Relaxed structures: HfZr4N5

In HfZr4N5, every Hf atom was replaced by Ti, Nb or Mo. Each began in the structure of HfZr4N5, and the atoms and the lattice relaxed within its symmetry.

HfZr4N5 (Immm), relaxed in r2SCAN (VASP):
{"group": "Immm", "cell": {"a": 3.231, "b": 4.573, "c": 16.182}, "sites": [["Hf", "2b", 0, 0.5, 0.5], ["N", "2c", 0, 0, 0.5], ["N", "4i", 0, 0, 0.0965], ["N", "4i", 0, 0, 0.2998], ["Zr", "4j", 0, 0.5, 0.1006], ["Zr", "4j", 0, 0.5, 0.3]]}

TiZr4N5 (Immm), relaxed in PBEsol (VASP):
{"group": "Immm", "cell": {"a": 3.178, "b": 4.503, "c": 15.876}, "sites": [["N", "2c", 0, 0, 0.5], ["N", "4i", 0, 0, 0.0946], ["N", "4i", 0, 0, 0.3001], ["Ti", "2b", 0, 0.5, 0.5], ["Zr", "4j", 0, 0.5, 0.0977], ["Zr", "4j", 0, 0.5, 0.3019]]}

NbZr4N5 (Immm), relaxed in r2SCAN (VASP):
{"group": "Immm", "cell": {"a": 3.218, "b": 4.553, "c": 16.093}, "sites": [["N", "2c", 0, 0, 0.5], ["N", "4i", 0, 0, 0.0991], ["N", "4i", 0, 0, 0.3003], ["Nb", "2b", 0, 0.5, 0.5], ["Zr", "4j", 0, 0.5, 0.0976], ["Zr", "4j", 0, 0.5, 0.3011]]}

MoZr4N5 (Immm), unstable to distortion according to a learned potential, relaxed in r2SCAN (VASP):
{"group": "Immm", "cell": {"a": 3.2, "b": 4.556, "c": 16.023}, "sites": [["Mo", "2b", 0, 0.5, 0.5], ["N", "2c", 0, 0, 0.5], ["N", "4i", 0, 0, 0.0994], ["N", "4i", 0, 0, 0.301], ["Zr", "4j", 0, 0.5, 0.0958], ["Zr", "4j", 0, 0.5, 0.3008]]}

MoZr4N5 (Immm), unstable to distortion according to a learned potential, relaxed in PBEsol (VASP):
{"group": "Immm", "cell": {"a": 3.178, "b": 4.516, "c": 15.89}, "sites": [["Mo", "2b", 0, 0.5, 0.5], ["N", "2c", 0, 0, 0.5], ["N", "4i", 0, 0, 0.0978], ["N", "4i", 0, 0, 0.3008], ["Zr", "4j", 0, 0.5, 0.0967], ["Zr", "4j", 0, 0.5, 0.3009]]}

MoZr4N5 (C2/m), held on the lattice of HfZr4N5, relaxed in r2SCAN (VASP):
{"group": "C2/m", "cell": {"a": 5.596, "b": 16.182, "c": 3.231, "beta": 125.2}, "sites": [["Mo", "2c", 0, 0, 0.5], ["N", "2b", 0, 0.5, 0], ["N", "4g", 0, 0.0997, 0], ["N", "4g", 0, 0.3011, 0], ["Zr", "4h", 0, 0.1993, 0.5], ["Zr", "4h", 0, 0.4045, 0.5]]}

MoZr4N5 (C2/m), held on the lattice of HfZr4N5, relaxed in PBEsol (VASP):
{"group": "C2/m", "cell": {"a": 5.559, "b": 16.068, "c": 3.21, "beta": 125.21}, "sites": [["Mo", "2c", 0, 0, 0.5], ["N", "2b", 0, 0.5, 0], ["N", "4g", 0, 0.098, 0], ["N", "4g", 0, 0.3009, 0], ["Zr", "4h", 0, 0.1992, 0.5], ["Zr", "4h", 0, 0.4036, 0.5]]}
